Trigonal Rb2AuI from first principles

This crystal was modelled from Rb2AuCl (R-3m) by replacing Cl by I.

Method
We optimised the atoms and lattice with plane-wave HSE06 in VASP, keeping the symmetry. We then ran the hybrid DD-RSH-CAM (VASP) on the result. For comparison we relaxed it with r2SCAN (VASP) and the machine-learned potential SevenNet-l3i5.

Computing times, on virtual CPUs of a shared Intel Xeon server
Method | k-points | One run
HSE06 (VASP) | 4×4×4 | 6.4 min on 8 CPUs
r2SCAN (VASP) | 7×7×7 | 5.8 min on 2 CPUs
r2SCAN+D4 (VASP) | 7×7×7 | 13 min on 1 CPU
DD-RSH-CAM (VASP) | 4×4×4 | 5.8 min on 6 CPUs
SevenNet-l3i5 | n/a | under 1 s on 1 CPU
One run is the wall time to compute the 4-atom cell from scratch, at fixed geometry with those k-points, plus any analysis of its bands, orbitals and charges, which differs between methods. One run of DD-RSH-CAM (VASP) leaves out the run for its permittivity. Semilocal runs correct the energies, forces and stresses of HSE06 (VASP) for a coarse k-mesh, and a single run's time leaves them out.

The DD-RSH-CAM k-mesh misses a band edge, which was reached by a step of 0.08 eV along the r2SCAN bands. Spin-orbit coupling is left out of the properties listed below, though the crystal holds I. The formation energy's elemental references include the I2 molecule. DD-RSH-CAM is a range-separated dielectric-dependent hybrid on PBE, with full exact exchange at short range and a share 1/ε∞ at long range. Its range is here the published mean, and isn't fitted. By the cell's electronic permittivity in PBEsol, 1/ε∞ is 32.1%. The HSE06 k-mesh is coarse, which can put its gap about 0.05 eV off.

Structure
data_Rb2AuI
_symmetry_space_group_name_H-M 'R-3m'
_symmetry_Int_Tables_number 166
_cell_length_a 5.162
_cell_length_b 5.162
_cell_length_c 25.359
_cell_angle_alpha 90
_cell_angle_beta 90
_cell_angle_gamma 120
loop_
_atom_site_label
_atom_site_fract_x
_atom_site_fract_y
_atom_site_fract_z
I1 0 0 0.5
Rb1 0 0 0.2529
Au1 0 0 0

Stability
At 0 K, PBEsol in the program VASP finds no imaginary vibration at the zone centre.

Properties
Property | Method and value
Band gap (eV) | HSE06 gives 3.46, r2SCAN gives 3.34, DD-RSH-CAM gives 4.38
Formation energy (eV/atom) | HSE06 gives −0.948, r2SCAN gives −1.048, SevenNet-l3i5 gives −0.935
Volume per atom (Å³) | HSE06 gives 48.77, r2SCAN gives 46.49, SevenNet-l3i5 gives 48.67
Bulk modulus (GPa) | SevenNet-l3i5 gives 10
Harmonic-mean electron mass (m_e) | r2SCAN gives 0.522
Shear modulus (GPa) | SevenNet-l3i5 gives 3

In HSE06 the conduction edge is mainly Au p and Rb s. Local-orbital LDA in the program SIESTA disagrees on the volume per atom, giving 40.82 Å³.